Relaxed structures: Ta5Mo4Fe

One point defect at a time was put into Ta5Mo4Fe: Ta-on-Fe antisite; Mo vacancy (14-fold site); Ta vacancy (site 1 of 3). The perfect cell has 40 atoms. Its lattice was held, and the atoms relaxed.

Ta5Mo4Fe (P4/mmm), spin-polarized, relaxed in r2SCAN:
{"group": "P4/mmm", "cell": {"a": 3.197, "c": 15.884}, "sites": [["Fe", "1d", 0.5, 0.5, 0.5], ["Mo", "2h", 0.5, 0.5, 0.1016], ["Mo", "2h", 0.5, 0.5, 0.3057], ["Ta", "1a", 0, 0, 0], ["Ta", "2g", 0, 0, 0.204], ["Ta", "2g", 0, 0, 0.4052]]}

Ta5Mo4Fe (P4/mmm), spin-polarized, relaxed in PBEsol:
{"group": "P4/mmm", "cell": {"a": 3.172, "c": 15.767}, "sites": [["Fe", "1d", 0.5, 0.5, 0.5], ["Mo", "2h", 0.5, 0.5, 0.1018], ["Mo", "2h", 0.5, 0.5, 0.306], ["Ta", "1a", 0, 0, 0], ["Ta", "2g", 0, 0, 0.2044], ["Ta", "2g", 0, 0, 0.4059]]}

A neutral Ta-on-Fe antisite in Ta5Mo4Fe (P4/mmm), 40-atom cell, spin-polarized, relaxed in r2SCAN:
{"group": "I4/mmm", "cell": {"a": 6.394, "c": 31.768}, "sites": [["Fe", "2a", 0, 0, 0], ["Fe", "4c", 0, 0.5, 0], ["Mo", "4e", 0, 0, 0.0978], ["Mo", "4e", 0, 0, 0.1992], ["Mo", "4e", 0, 0, 0.3005], ["Mo", "4e", 0, 0, 0.4019], ["Mo", "8g", 0, 0.5, 0.0984], ["Mo", "8g", 0, 0.5, 0.1996], ["Ta", "2b", 0, 0, 0.5], ["Ta", "8f", 0.25, 0.25, 0.25], ["Ta", "16m", 0.2458, 0.2458, 0.0485], ["Ta", "16m", 0.2499, 0.2499, 0.3512]]}

A neutral Ta-on-Fe antisite in Ta5Mo4Fe (P4/mmm), 40-atom cell, spin-polarized, relaxed in PBEsol:
{"group": "I4/mmm", "cell": {"a": 6.343, "c": 31.533}, "sites": [["Fe", "2a", 0, 0, 0], ["Fe", "4c", 0, 0.5, 0], ["Mo", "4e", 0, 0, 0.0976], ["Mo", "4e", 0, 0, 0.1991], ["Mo", "4e", 0, 0, 0.3005], ["Mo", "4e", 0, 0, 0.402], ["Mo", "8g", 0, 0.5, 0.0981], ["Mo", "8g", 0, 0.5, 0.1995], ["Ta", "2b", 0, 0, 0.5], ["Ta", "8f", 0.25, 0.25, 0.25], ["Ta", "16m", 0.2458, 0.2458, 0.0482], ["Ta", "16m", 0.2499, 0.2499, 0.3514]]}

A neutral Mo vacancy (14-fold site) in Ta5Mo4Fe (P4/mmm), 40-atom cell, spin-polarized, relaxed in r2SCAN (doubtful: the result may have an error that comes from the set-up or the analysis):
{"group": "I4mm", "cell": {"a": 6.394, "c": 31.768}, "sites": [["Fe", "2a", 0, 0, 0.4991], ["Fe", "2a", 0, 0, 0.9992], ["Fe", "4b", 0, 0.5, 0.4996], ["Mo", "2a", 0, 0, 0.097], ["Mo", "2a", 0, 0, 0.1996], ["Mo", "2a", 0, 0, 0.3012], ["Mo", "2a", 0, 0, 0.5968], ["Mo", "2a", 0, 0, 0.6992], ["Mo", "2a", 0, 0, 0.8011], ["Mo", "2a", 0, 0, 0.903], ["Mo", "4b", 0, 0.5, 0.0971], ["Mo", "4b", 0, 0.5, 0.1993], ["Mo", "4b", 0, 0.5, 0.3016], ["Mo", "4b", 0, 0.5, 0.4031], ["Ta", "8c", 0.2463, 0.2463, 0.4517], ["Ta", "8c", 0.2484, 0.2484, 0.3527], ["Ta", "8c", 0.2499, 0.2499, 0.0468], ["Ta", "8c", 0.2499, 0.2499, 0.7505], ["Ta", "8c", 0.25, 0.25, 0.148]]}

A neutral Mo vacancy (14-fold site) in Ta5Mo4Fe (P4/mmm), 40-atom cell, spin-polarized, relaxed in PBEsol (doubtful: the result may have an error that comes from the set-up or the analysis):
{"group": "I4mm", "cell": {"a": 6.343, "c": 31.533}, "sites": [["Fe", "2a", 0, 0, 0.4987], ["Fe", "2a", 0, 0, 0.9992], ["Fe", "4b", 0, 0.5, 0.4997], ["Mo", "2a", 0, 0, 0.0968], ["Mo", "2a", 0, 0, 0.1995], ["Mo", "2a", 0, 0, 0.3012], ["Mo", "2a", 0, 0, 0.5964], ["Mo", "2a", 0, 0, 0.6991], ["Mo", "2a", 0, 0, 0.8014], ["Mo", "2a", 0, 0, 0.9033], ["Mo", "4b", 0, 0.5, 0.0969], ["Mo", "4b", 0, 0.5, 0.1993], ["Mo", "4b", 0, 0.5, 0.3017], ["Mo", "4b", 0, 0.5, 0.4033], ["Ta", "8c", 0.2455, 0.2455, 0.4521], ["Ta", "8c", 0.2482, 0.2482, 0.353], ["Ta", "8c", 0.2496, 0.2496, 0.0465], ["Ta", "8c", 0.2499, 0.2499, 0.6478], ["Ta", "8c", 0.2499, 0.2499, 0.7506]]}

A neutral Ta vacancy (site 1 of 3) in Ta5Mo4Fe (P4/mmm), 40-atom cell, spin-polarized, relaxed in r2SCAN:
{"group": "I4/mmm", "cell": {"a": 6.394, "c": 31.768}, "sites": [["Fe", "8f", 0.25, 0.25, 0.25], ["Mo", "16m", 0.2473, 0.2473, 0.0497], ["Mo", "16m", 0.2496, 0.2496, 0.3479], ["Ta", "2b", 0, 0, 0.5], ["Ta", "4c", 0, 0.5, 0], ["Ta", "4e", 0, 0, 0.1018], ["Ta", "4e", 0, 0, 0.202], ["Ta", "4e", 0, 0, 0.297], ["Ta", "4e", 0, 0, 0.398], ["Ta", "8g", 0, 0.5, 0.1011], ["Ta", "8g", 0, 0.5, 0.2023]]}

A neutral Ta vacancy (site 1 of 3) in Ta5Mo4Fe (P4/mmm), 40-atom cell, spin-polarized, relaxed in PBEsol:
{"group": "I4/mmm", "cell": {"a": 6.343, "c": 31.533}, "sites": [["Fe", "8f", 0.25, 0.25, 0.25], ["Mo", "16m", 0.2475, 0.2475, 0.0498], ["Mo", "16m", 0.2496, 0.2496, 0.3477], ["Ta", "2b", 0, 0, 0.5], ["Ta", "4c", 0, 0.5, 0], ["Ta", "4e", 0, 0, 0.1019], ["Ta", "4e", 0, 0, 0.2024], ["Ta", "4e", 0, 0, 0.2967], ["Ta", "4e", 0, 0, 0.3981], ["Ta", "8g", 0, 0.5, 0.1014], ["Ta", "8g", 0, 0.5, 0.2027]]}
